Computed properties of Sc5BiSb3Te (Cmcm)

Sc5BiSb3Te was modelled from Sc5Bi4Se (I4/mmm) by replacing Se by Te, then replacing 75% of the Bi by Sb in an ordered pattern.

Method
We optimised the atoms and lattice with plane-wave r2SCAN in VASP, keeping the symmetry. For comparison we relaxed it with PBEsol (VASP) and the machine-learned potential PET-OMat-S.

Computing times, on virtual CPUs of a shared Intel Xeon server
Method | k-points | One run
r2SCAN (VASP) | 5×5×5 | 4 min on 16 CPUs
PBEsol (VASP) | 5×5×5 | 3.1 min on 12 CPUs
PET-OMat-S | n/a | under 1 s on 1 CPU
One run is the wall time to compute the 20-atom cell from scratch, at fixed geometry with those k-points, plus any analysis of its bands, orbitals and charges, which differs between methods.

The density of states is a broadened average over interpolated bands, and can be 20% or more from the value at the Fermi level itself.

Properties
Property | Method and value
Formation energy (eV/atom) | r2SCAN gives −1.122, PBEsol gives −0.981, PET-OMat-S gives −0.922
Volume per atom (Å³) | r2SCAN gives 25.86, PBEsol gives 24.82, PET-OMat-S gives 25.95
Bulk modulus (GPa) | PET-OMat-S gives 62
Density of states within 0.4 eV of E_F (states/eV per atom) | r2SCAN gives 0.31, PBEsol gives 0.32

It has no band gap in r2SCAN, and the states at the Fermi level are mainly Sc d.

Stability
At 0 K, PET-OMat-S finds no imaginary vibration in a supercell of 80 atoms.

Structure
The crystal is orthorhombic (Cmcm). Its primitive cell in POSCAR format:
Sc5BiSb3Te
1.0
-4.1818 4.1818 0
-4.1818 -4.1818 0
2.0909 2.0909 14.7865
Sc Te Sb Bi
10 2 6 2
Direct
0 0.0004 0.0008
0.5 0.4996 0.9992
0 0.1997 0.3994
0.5 0.6981 0.3962
0.5 0.3003 0.6006
0 0.8019 0.6038
0 0.398 0.7961
0.5 0.8999 0.7998
0.5 0.102 0.2039
0 0.6001 0.2002
0 0.4994 0.9989
0.5 0.0006 0.0011
0 0.0993 0.1987
0.5 0.5986 0.1972
0.5 0.4007 0.8013
0 0.9014 0.8028
0 0.2996 0.5993
0.5 0.2004 0.4007
0.5 0.7996 0.5993
0 0.7004 0.4007